Magnetic moments of Fe2PbSb3O8 (Ama2)

The starting structure is Materials Project mp-1224921.

VASP relaxed the atoms and the lattice in PBE+U, with PBE PAW potentials (O, Fe_pv, Sb, Pb_d), a 520 eV cutoff, Gaussian smearing of 0.05 eV, U = 5.3 eV on Fe d and 4×3×3 k-points along the computed cell's own vectors. r2SCAN was run once at that geometry, with no U, from the same starting spins. The spins are collinear and spin–orbit coupling is left out, so no moment has an orbital part. An atom's moment is the part within a sphere round it, so the atoms' moments needn't add up to the cell's. In a test, such moments on V to Ni lay typically 0.2 to 0.4 μB from measured ordered moments. In a test, a search of spin orders like the one below ended with antiparallel spins for three in four known antiferromagnets, and with parallel ones for seven in eight ferromagnets.

Computing times, on virtual CPUs of a shared Intel Xeon server
Method | k-points | Work | Runs | Total CPU time
PBE+U (VASP) | 4×3×3 | 1 cell of 28 atoms, relaxed | 7 | 7.4 h
r2SCAN (VASP) | 4×3×3 | 1 cell of 28 atoms, fixed geometry | 1 | 6.7 h
A total includes any relaxation, mostly from another method's geometry, and further runs for band edges, spin states, other properties or references, whose cells and meshes can differ.

The PBE+U formation energy is against the pure elements, each relaxed by the same method but with no U on Fe. It includes the fitted corrections of Wang et al. (2021) that the Materials Project uses: −0.687 eV for each O and −2.256 eV for each Fe. In a test on known compounds, such values lay typically 0.05 eV per atom from measured enthalpies, and over 0.18 in one case of ten. It doesn't show whether the crystal is stable against other compounds.

Net spin moment of the 28-atom cell: PBE+U gives 2.00 μB, r2SCAN gives 0.84 μB
Formation energy: PBE+U gives −1.686 eV/atom
Volume: PBE+U gives 16.45 Å³ per atom

In PBE+U the state given has antiparallel spins that don't cancel, and a gap at the computed k-points. Its spins started with sizes of 5 μB on Fe. The crystal was first relaxed from a start with parallel spins, and two other patterns of signs were then tried at that geometry. The lower lay 8 meV per atom of Fe below the first state, so it was relaxed in its turn and is the one given. The first had parallel spins, with a net moment of 18.00 μB for this cell. So small a difference leaves the true order open. The relaxation kept the symmetry of the atoms and their starting spins. Any distortions of under 0.02 Å were then averaged out. r2SCAN reached another spin state than PBE+U did.

The crystal is orthorhombic, Ama2 (No. 40), with a = 6.153 Å, b = 12.219 Å, c = 12.252 Å. These and the sites are of the conventional cell, and the computed one has 28 atoms.

Element | Site | Position | Spin moment in PBE+U (μB) | Spin moment in r2SCAN (μB)
O | 4a | 0, 0, 0.8251 | 0.05 | 0.04
O | 8c | 0.0128, 0.3283, 0.0015 | −0.01 | −0.05
O | 4a | 0, 0, 0.1686 | 0.04 | 0.04
O | 4b | 3/4, 0.0226, 0.3717 | −0.02 | −0.07
O | 4b | 1/4, 0.1156, 0.0127 | 0.15 | 0.14
O | 4b | 1/4, 0.0248, 0.6254 | −0.02 | −0.08
O | 4b | 1/4, 0.3978, 0.4803 | 0.21 | 0.21
Fe | 4a | 0, 0, 0.4996 | −3.73 | −3.82
Fe | 4a | 0, 0, 0.9952 | 4.30 | 4.01
Sb | 4b | 1/4, 0.4218, 0.2468 | 0.00 | 0.00
Sb | 4b | 3/4, 0.2442, 0.4210 | 0.00 | 0.00
Sb | 4b | 1/4, 0.0778, 0.2491 | 0.00 | 0.00
Pb | 4b | 3/4, 0.2486, 0.1015 | 0.00 | 0.00